Relaxed structures: HfNbMo2N4

One point defect at a time was put into HfNbMo2N4: Nb vacancy; Mo vacancy (site 1 of 2); Nb-on-Hf antisite. The perfect cell has 32 atoms. Its lattice was held, and the atoms relaxed.

A neutral Nb vacancy in HfNbMo2N4 (P3m1), 32-atom cell, relaxed in r2SCAN:
{"group": "P3m1", "cell": {"a": 5.94, "c": 11.062}, "sites": [["Hf", "1c", "2/3", "1/3", 0.8732], ["Hf", "3d", 0.1652, 0.3303, 0.8683], ["Mo", "1a", 0, 0, 0.1263], ["Mo", "1c", "2/3", "1/3", 0.3693], ["Mo", "3d", 0.1653, 0.3306, 0.3816], ["Mo", "3d", 0.5001, 0.0001, 0.1255], ["N", "1b", "1/3", "2/3", 0.0106], ["N", "1b", "1/3", "2/3", 0.2548], ["N", "1b", "1/3", "2/3", 0.4978], ["N", "1b", "1/3", "2/3", 0.7455], ["N", "3d", 0.3283, 0.1642, 0.2514], ["N", "3d", 0.3298, 0.1649, 0.0113], ["N", "3d", 0.3399, 0.1699, 0.744], ["N", "3d", 0.351, 0.1755, 0.4887], ["Nb", "3d", 0.5053, 0.0105, 0.6293]]}

A neutral Nb vacancy in HfNbMo2N4 (P3m1), 32-atom cell, relaxed in PBEsol:
{"group": "P3m1", "cell": {"a": 5.921, "c": 10.918}, "sites": [["Hf", "1c", "2/3", "1/3", 0.8734], ["Hf", "3d", 0.1653, 0.3305, 0.8686], ["Mo", "1a", 0, 0, 0.1261], ["Mo", "1c", "2/3", "1/3", 0.3688], ["Mo", "3d", 0.1654, 0.3307, 0.3817], ["Mo", "3d", 0.5002, 0.0003, 0.1256], ["N", "1b", "1/3", "2/3", 0.0106], ["N", "1b", "1/3", "2/3", 0.2545], ["N", "1b", "1/3", "2/3", 0.4975], ["N", "1b", "1/3", "2/3", 0.745], ["N", "3d", 0.3271, 0.1635, 0.2516], ["N", "3d", 0.33, 0.165, 0.0113], ["N", "3d", 0.3387, 0.1693, 0.744], ["N", "3d", 0.3507, 0.1753, 0.4891], ["Nb", "3d", 0.5046, 0.0092, 0.6286]]}

A neutral Mo vacancy (site 1 of 2) in HfNbMo2N4 (P3m1), 32-atom cell, relaxed in r2SCAN:
{"group": "P3m1", "cell": {"a": 5.94, "c": 11.062}, "sites": [["Hf", "1a", 0, 0, 0.874], ["Hf", "3d", 0.5003, 0.0006, 0.8734], ["Mo", "1b", "1/3", "2/3", 0.1249], ["Mo", "3d", 0.0003, 0.5001, 0.3769], ["Mo", "3d", 0.3299, 0.165, 0.1324], ["N", "1c", "2/3", "1/3", 0.0144], ["N", "1c", "2/3", "1/3", 0.2578], ["N", "1c", "2/3", "1/3", 0.492], ["N", "1c", "2/3", "1/3", 0.7426], ["N", "3d", 0.1647, 0.3295, 0.0112], ["N", "3d", 0.1653, 0.3306, 0.7439], ["N", "3d", 0.1732, 0.3465, 0.497], ["N", "3d", 0.176, 0.352, 0.2463], ["Nb", "1b", "1/3", "2/3", 0.6218], ["Nb", "3d", 0.3295, 0.1648, 0.6183]]}

A neutral Mo vacancy (site 1 of 2) in HfNbMo2N4 (P3m1), 32-atom cell, relaxed in PBEsol:
{"group": "P3m1", "cell": {"a": 5.921, "c": 10.918}, "sites": [["Hf", "1a", 0, 0, 0.8741], ["Hf", "3d", 0.5004, 0.0007, 0.8738], ["Mo", "1b", "1/3", "2/3", 0.1253], ["Mo", "3d", 0.0012, 0.5006, 0.3766], ["Mo", "3d", 0.33, 0.165, 0.1327], ["N", "1c", "2/3", "1/3", 0.0141], ["N", "1c", "2/3", "1/3", 0.2569], ["N", "1c", "2/3", "1/3", 0.4921], ["N", "1c", "2/3", "1/3", 0.7423], ["N", "3d", 0.1648, 0.3295, 0.011], ["N", "3d", 0.1654, 0.3308, 0.7436], ["N", "3d", 0.1725, 0.3451, 0.4962], ["N", "3d", 0.1755, 0.3509, 0.2479], ["Nb", "1b", "1/3", "2/3", 0.6218], ["Nb", "3d", 0.33, 0.165, 0.618]]}

A neutral Nb-on-Hf antisite in HfNbMo2N4 (P3m1), 32-atom cell, relaxed in r2SCAN:
{"group": "P3m1", "cell": {"a": 5.94, "c": 11.062}, "sites": [["Hf", "3d", 0.0011, 0.5006, 0.8752], ["Mo", "1a", 0, 0, 0.3751], ["Mo", "1b", "1/3", "2/3", 0.1294], ["Mo", "3d", 0.3329, 0.1664, 0.1242], ["Mo", "3d", 0.5002, 0.0005, 0.3741], ["N", "1c", "2/3", "1/3", 0.0116], ["N", "1c", "2/3", "1/3", 0.2509], ["N", "1c", "2/3", "1/3", 0.4922], ["N", "1c", "2/3", "1/3", 0.7445], ["N", "3d", 0.1657, 0.3313, 0.2518], ["N", "3d", 0.1663, 0.3327, 0.7449], ["N", "3d", 0.1667, 0.3335, 0.4925], ["N", "3d", 0.1681, 0.3361, 0.013], ["Nb", "1a", 0, 0, 0.8785], ["Nb", "1b", "1/3", "2/3", 0.6219], ["Nb", "3d", 0.3331, 0.1665, 0.6229]]}

A neutral Nb-on-Hf antisite in HfNbMo2N4 (P3m1), 32-atom cell, relaxed in PBEsol:
{"group": "P3m1", "cell": {"a": 5.921, "c": 10.918}, "sites": [["Hf", "3d", 0.334, 0.167, 0.8754], ["Mo", "1b", "1/3", "2/3", 0.3751], ["Mo", "1c", "2/3", "1/3", 0.1288], ["Mo", "3d", 0.1669, 0.3338, 0.1242], ["Mo", "3d", 0.3331, 0.1665, 0.3741], ["N", "1a", 0, 0, 0.0113], ["N", "1a", 0, 0, 0.2511], ["N", "1a", 0, 0, 0.4929], ["N", "1a", 0, 0, 0.7441], ["N", "3d", 0.0018, 0.5009, 0.7451], ["N", "3d", 0.0021, 0.5011, 0.2518], ["N", "3d", 0.5002, 0.0003, 0.4934], ["N", "3d", 0.5008, 0.0017, 0.0121], ["Nb", "1b", "1/3", "2/3", 0.8786], ["Nb", "1c", "2/3", "1/3", 0.6222], ["Nb", "3d", 0.1668, 0.3336, 0.6226]]}
